Relaxed structures: HfZr2S6

Biaxial strain was applied to HfZr2S6 in the (10-10) plane. Positive strain is tensile. The atoms and the rest of the lattice relaxed, so that the only stress is the imposed one.

HfZr2S6 (P-3m1), relaxed in LDA (GPAW):
{"group": "P-3m1", "cell": {"a": 4.653, "c": 8.572}, "sites": [["Hf", "1a", 0, 0, 0], ["S", "2c", 0, 0, 0.2912], ["S", "2d", "1/3", "2/3", 0.0375], ["S", "2d", "1/3", "2/3", 0.6266], ["Zr", "2d", "1/3", "2/3", 0.3331]]}

HfZr2S6 (P-3m1), -1.2% biaxial strain in the (10-10) plane, relaxed in LDA (GPAW):
{"group": "C2/m", "cell": {"a": 8.119, "b": 4.597, "c": 8.468, "beta": 90.9}, "sites": [["Hf", "2a", 0, 0, 0], ["S", "4i", 0.0005, 0, 0.7062], ["S", "4i", 0.1663, 0.5, 0.6292], ["S", "4i", 0.1669, 0.5, 0.0348], ["Zr", "4i", 0.1667, 0.5, 0.3332]]}

HfZr2S6 (P-3m1), -2.4% biaxial strain in the (10-10) plane, relaxed in LDA (GPAW):
{"group": "C2/m", "cell": {"a": 8.196, "b": 4.541, "c": 8.366, "beta": 91.81}, "sites": [["Hf", "2a", 0, 0, 0], ["S", "4i", 0.0015, 0, 0.7039], ["S", "4i", 0.1666, 0.5, 0.6317], ["S", "4i", 0.1671, 0.5, 0.0327], ["Zr", "4i", 0.1663, 0.5, 0.3333]]}

HfZr2S6 (P-3m1), -3.6% biaxial strain in the (10-10) plane, relaxed in LDA (GPAW):
{"group": "C2/m", "cell": {"a": 8.285, "b": 4.485, "c": 8.266, "beta": 92.79}, "sites": [["Hf", "2a", 0, 0, 0], ["S", "4i", 0.0018, 0, 0.7016], ["S", "4i", 0.1667, 0.5, 0.6338], ["S", "4i", 0.1669, 0.5, 0.0306], ["Zr", "4i", 0.1661, 0.5, 0.3333]]}

HfZr2S6 (P-3m1), -3.6% biaxial strain in the (10-10) plane, other dimensions held, relaxed in LDA (GPAW):
{"group": "C2/m", "cell": {"a": 8.059, "b": 4.485, "c": 8.264, "beta": 90.0}, "sites": [["Hf", "2a", 0, 0, 0], ["S", "4i", 0.0004, 0, 0.7016], ["S", "4i", 0.1664, 0.5, 0.0305], ["S", "4i", 0.1666, 0.5, 0.6336], ["Zr", "4i", 0.1667, 0.5, 0.3333]]}
